Relaxed structures: Ti2MnTe6

Sheets with different numbers of layers were taken from layered Ti2MnTe6, stacked as in the bulk. Each sheet stands free in vacuum, and its atoms and in-plane lattice relaxed.

Ti2MnTe6 (C2/m), spin-polarized, relaxed in rVV10:
{"group": "C2/m", "cell": {"a": 14.604, "b": 3.849, "c": 9.33, "beta": 107.54}, "sites": [["Mn", "2a", 0, 0, 0], ["Te", "4i", 0.026, 0, 0.3024], ["Te", "4i", 0.1366, 0.5, 0.0276], ["Te", "4i", 0.1877, 0.5, 0.6442], ["Ti", "4i", 0.1705, 0.5, 0.3389]]}

A sheet of Ti2MnTe6 (C2/m), 1 layer, spin-polarized, relaxed in r2SCAN+rVV10:
9
Lattice="9.9658 -0.0027 0 -0.7174 3.7155 0 0 0 16.5064" pbc="T T F"
Te 4.278 0.826 6.508
Te 0.677 2.058 6.639
Te 7.136 3.305 6.608
Ti 2.878 2.483 8.235
Mn 0 0 8.253
Ti 6.37 1.23 8.271
Te 2.112 0.408 9.899
Te 8.572 1.655 9.867
Te 4.971 2.887 9.998

A sheet of Ti2MnTe6 (C2/m), 1 layer, spin-polarized, relaxed in rVV10:
9
Lattice="9.947 -0.0099 0 -0.7187 3.7223 0 0 0 16.5064" pbc="T T F"
Te 4.262 0.823 6.478
Te 0.638 2.054 6.607
Te 7.14 3.309 6.554
Ti 2.85 2.481 8.242
Mn 0 0 8.253
Ti 6.378 1.232 8.264
Te 8.59 1.659 9.899
Te 2.088 0.403 9.952
Te 4.966 2.889 10.028

A sheet of Ti2MnTe6 (C2/m), 2 layers, spin-polarized, relaxed in r2SCAN+rVV10:
18
Lattice="9.9876 -0.0031 0 -0.7191 3.7243 0 0 0 23.0176" pbc="T T F"
Te 4.286 0.828 6.435
Te 0.668 2.061 6.572
Te 7.143 3.311 6.552
Ti 6.372 1.23 8.219
Ti 2.871 2.486 8.159
Mn 9.252 3.718 8.199
Te 2.121 0.409 9.816
Te 8.564 1.654 9.824
Te 4.965 2.89 9.914
Te 0.757 2.078 13.104
Te 4.321 0.834 13.201
Te 7.146 3.311 13.194
Ti 0.069 0.013 14.798
Mn 6.457 1.247 14.819
Ti 2.851 2.482 14.858
Te 5.054 2.907 16.445
Te 8.567 1.654 16.466
Te 2.155 0.416 16.583

A sheet of Ti2MnTe6 (C2/m), 2 layers, spin-polarized, relaxed in rVV10:
18
Lattice="10.0018 -0.0053 0 -0.721 3.734 0 0 0 23.0176" pbc="T T F"
Te 4.278 0.826 6.374
Te 0.634 2.059 6.537
Te 7.175 3.322 6.466
Ti 6.396 1.235 8.172
Ti 2.875 2.492 8.15
Mn 9.261 3.725 8.176
Te 2.104 0.406 9.836
Te 8.605 1.662 9.807
Te 4.988 2.9 9.911
Te 0.741 2.08 13.106
Te 4.347 0.839 13.181
Te 7.126 3.313 13.21
Ti 0.054 0.01 14.846
Mn 6.47 1.249 14.841
Ti 2.854 2.488 14.867
Te 5.096 2.921 16.481
Te 2.173 0.42 16.643
Te 8.556 1.652 16.552
